Relaxed structures: Cd2Zn3S3Se2

One point defect at a time was put into Cd2Zn3S3Se2: S vacancy (next to 4 Zn); S vacancy (next to 1 Cd and 3 Zn); Cd vacancy (next to 1 S and 3 Se). The perfect cell has 30 atoms. Its lattice was held, and the atoms relaxed.

Cd2Zn3S3Se2 (Cm), relaxed in r2SCAN:
{"group": "Cm", "cell": {"a": 6.935, "b": 4.004, "c": 16.775, "beta": 97.92}, "sites": [["Cd", "2a", 0.2998, 0.5, 0.3991], ["Cd", "2a", 0.3961, 0, 0.1884], ["S", "2a", 0.0522, 0.5, 0.6567], ["S", "2a", 0.2491, 0.5, 0.2477], ["S", "2a", 0.3453, 0, 0.0357], ["Se", "2a", 0.1564, 0, 0.4687], ["Se", "2a", 0.4489, 0.5, 0.8469], ["Zn", "2a", 0.0989, 0.5, 0.7969], ["Zn", "2a", 0.2052, 0, 0.6157], ["Zn", "2a", 0.4981, 0.5, 0.9942]]}

A neutral S vacancy (next to 4 Zn) in Cd2Zn3S3Se2 (Cm), 30-atom cell, relaxed in r2SCAN:
29
Lattice="6.0058 3.4675 0 -6.0058 3.4675 0 0 -2.3117 16.6153" pbc="T T T"
S 0.005 2.187 0.593
S 2.002 5.619 0.58
S -2.007 5.655 0.593
Cd -4.004 2.308 3.118
Cd 0.032 2.279 3.127
Cd 3.972 2.279 3.127
S -2.004 1.139 4.117
S 0.002 4.606 4.117
S 2.002 1.14 4.216
Cd -2.072 1.197 6.619
Cd 0.07 4.664 6.619
Cd 2.002 1.466 6.753
Se 0.014 0.1 7.746
Se -2.016 3.567 7.746
Se 2.002 3.699 8.072
Zn -0.54 0.381 10.04
Zn -1.462 3.848 10.04
Zn 2.002 4.05 10.703
S 0.002 2.379 10.969
S 4.002 2.379 10.969
Zn -4.004 1.941 12.788
Zn -0.022 2.142 13.326
Zn 4.026 2.142 13.326
Se 2.002 0.856 13.903
Se -2.036 0.996 14.081
Se 0.034 4.463 14.081
Zn 2.002 0.969 16.392
Zn -2.019 1.027 16.513
Zn 0.017 4.495 16.513

A neutral S vacancy (next to 4 Zn) in Cd2Zn3S3Se2 (Cm), 30-atom cell, relaxed in PBEsol:
29
Lattice="5.9643 3.4435 0 -5.9643 3.4435 0 0 -2.2957 16.4853" pbc="T T T"
S 0.002 2.182 0.591
S -1.99 5.625 0.591
S 1.988 5.589 0.58
Cd -3.976 2.287 3.099
Cd 0.029 2.264 3.106
Cd 3.948 2.264 3.106
S -1.99 1.129 4.084
S 0.001 4.572 4.084
S 1.988 1.132 4.173
Cd -2.055 1.166 6.566
Cd 0.067 4.61 6.566
Cd 1.988 1.453 6.683
Se 0.023 0.083 7.673
Se -2.011 3.527 7.673
Se 1.988 3.662 8.014
Zn -0.527 0.373 9.96
Zn -1.461 3.816 9.96
Zn 1.988 4.013 10.62
S 0.021 2.369 10.88
S 3.956 2.369 10.88
Zn -3.976 1.945 12.692
Zn -0.021 2.132 13.219
Zn 3.997 2.132 13.219
Se 1.988 0.849 13.798
Se -2.029 0.999 13.969
Se 0.041 4.442 13.969
Zn 1.988 0.974 16.278
Zn -2.005 1.03 16.395
Zn 0.016 4.474 16.395

A neutral S vacancy (next to 1 Cd and 3 Zn) in Cd2Zn3S3Se2 (Cm), 30-atom cell, relaxed in r2SCAN:
29
Lattice="6.0058 3.4675 0 -6.0058 3.4675 0 0 -2.3117 16.6153" pbc="T T T"
Zn 0 0.382 0.299
S -3.998 2.362 0.714
S 3.998 2.362 0.714
Cd 0 1.944 2.446
Cd -3.977 2.148 3.339
Cd 3.977 2.148 3.339
S 0 4.239 3.896
S -1.875 1.052 4.112
S 1.875 1.052 4.112
Cd 0 4.454 6.434
Cd -1.957 1.09 6.626
Cd 1.957 1.09 6.626
Se 0 -0.171 7.76
Se -1.996 3.424 7.767
Se 1.996 3.424 7.767
Zn 0 0.01 10.199
Zn -1.986 3.489 10.207
Zn 1.986 3.489 10.207
S -4.005 2.337 10.932
S 4.005 2.337 10.932
S 0 2.342 10.967
Zn -4.046 2.348 13.249
Zn 4.046 2.348 13.249
Zn 0 2.494 13.313
Se -1.993 1.229 14.086
Se 1.993 1.229 14.086
Se 0 4.759 14.294
Zn -2.506 1.501 16.403
Zn 2.506 1.501 16.403

A neutral Cd vacancy (next to 1 S and 3 Se) in Cd2Zn3S3Se2 (Cm), 30-atom cell, spin-polarized, relaxed in r2SCAN:
29
Lattice="6.0058 3.4675 0 -6.0058 3.4675 0 0 -2.3117 16.6153" pbc="T T T"
S -4.004 2.315 0.625
S 0 2.31 0.624
S 4.004 2.315 0.625
Cd -4.077 2.27 3.213
Cd 4.077 2.27 3.213
Cd 0 2.391 3.211
S -2.002 1.155 4.16
S 2.002 1.155 4.16
S 0 4.62 4.283
Cd -2.001 1.155 6.715
Cd 2.001 1.155 6.715
Se 0 -0.304 7.692
Se -1.743 3.617 7.694
Se 1.743 3.617 7.694
Zn 0 -0.009 10.129
Zn -1.994 3.473 10.132
Zn 1.994 3.473 10.132
S -3.989 2.321 10.865
S 0 2.294 10.865
S 3.989 2.321 10.865
Zn -3.997 2.316 13.211
Zn 0 2.304 13.211
Zn 3.997 2.316 13.211
Se 0 4.624 14.049
Se -2.002 1.157 14.067
Se 2.002 1.157 14.067
Zn 0 4.622 16.54
Zn -2 1.158 16.55
Zn 2 1.158 16.55

A neutral Cd vacancy (next to 1 S and 3 Se) in Cd2Zn3S3Se2 (Cm), 30-atom cell, spin-polarized, relaxed in PBEsol (doubtful):
29
Lattice="5.9643 3.4435 0 -5.9643 3.4435 0 0 -2.2957 16.4853" pbc="T T T"
S -3.977 2.298 0.637
S 0 2.294 0.636
S 3.977 2.298 0.637
Cd -4.056 2.251 3.2
Cd 4.056 2.251 3.2
Cd 0 2.385 3.199
S -1.989 1.149 4.134
S 1.989 1.149 4.134
S 0 4.589 4.29
Cd -1.988 1.147 6.671
Cd 1.988 1.147 6.671
Se 0 -0.335 7.605
Se -1.699 3.611 7.605
Se 1.699 3.611 7.605
Zn 0 -0.011 10.032
Zn -1.979 3.449 10.032
Zn 1.979 3.449 10.032
S -3.96 2.305 10.766
S 0 2.277 10.766
S 3.96 2.305 10.766
Zn -3.969 2.3 13.096
Zn 0 2.287 13.096
Zn 3.969 2.3 13.096
Se 0 4.592 13.945
Se -1.988 1.148 13.964
Se 1.988 1.148 13.964
Zn -1.986 1.15 16.437
Zn 1.986 1.15 16.437
Zn 0 4.59 16.424
